Relaxed structures: MgCd2ZnO4

In MgCd2ZnO4, every Zn atom was replaced by Co, Cu, Ge or Sn. Each began in the structure of MgCd2ZnO4, and the atoms and the lattice relaxed within its symmetry.

MgCd2ZnO4 (P3m1), relaxed in PBE:
{"group": "P3m1", "cell": {"a": 3.434, "c": 11.348}, "sites": [["Cd", "1c", "2/3", "1/3", 0.0043], ["Cd", "1c", "2/3", "1/3", 0.5047], ["Mg", "1a", 0, 0, 0.7501], ["O", "1a", 0, 0, 0.4248], ["O", "1a", 0, 0, 0.9236], ["O", "1c", "2/3", "1/3", 0.2008], ["O", "1c", "2/3", "1/3", 0.7009], ["Zn", "1a", 0, 0, 0.2514]]}

MgCd2SnO4 (P3m1), held on the lattice of MgCd2ZnO4, relaxed in PBE:
{"group": "P3m1", "cell": {"a": 3.434, "c": 11.348}, "sites": [["Cd", "1c", "2/3", "1/3", 0.5233], ["Cd", "1c", "2/3", "1/3", 0.9794], ["Mg", "1a", 0, 0, 0.7464], ["O", "1a", 0, 0, 0.4543], ["O", "1a", 0, 0, 0.9145], ["O", "1c", "2/3", "1/3", 0.1703], ["O", "1c", "2/3", "1/3", 0.7126], ["Sn", "1a", 0, 0, 0.2599]]}
